Relaxed structures: LiNbO3

The crystal structure of LiNbO3 was changed from Pm-3m to P4/mbm, Pna21 or Pnma. The composition was held, and the atoms and the lattice relaxed within each structure's symmetry.

LiNbO3 (Pna21), relaxed in PBEsol (VASP):
{"group": "Pna2_1", "cell": {"a": 5.38, "b": 5.139, "c": 7.604}, "sites": [["Li", "4a", 0.0244, 0.0045, 0.2361], ["Nb", "4a", 0.0012, 0.4957, 0.0036], ["O", "4a", 0.0364, 0.3785, 0.7728], ["O", "4a", 0.1704, 0.8217, 0.9679], ["O", "4a", 0.2175, 0.801, 0.5896]]}

LiNbO3 (Pnma), unstable to distortion according to a learned potential, relaxed in PBEsol (VASP):
{"group": "Pnma", "cell": {"a": 5.394, "b": 7.512, "c": 5.164}, "sites": [["Li", "4c", 0.0119, 0.25, 0.0014], ["Nb", "4b", 0, 0, 0.5], ["O", "4c", 0.0345, 0.75, 0.3829], ["O", "8d", 0.1903, 0.5598, 0.8154]]}
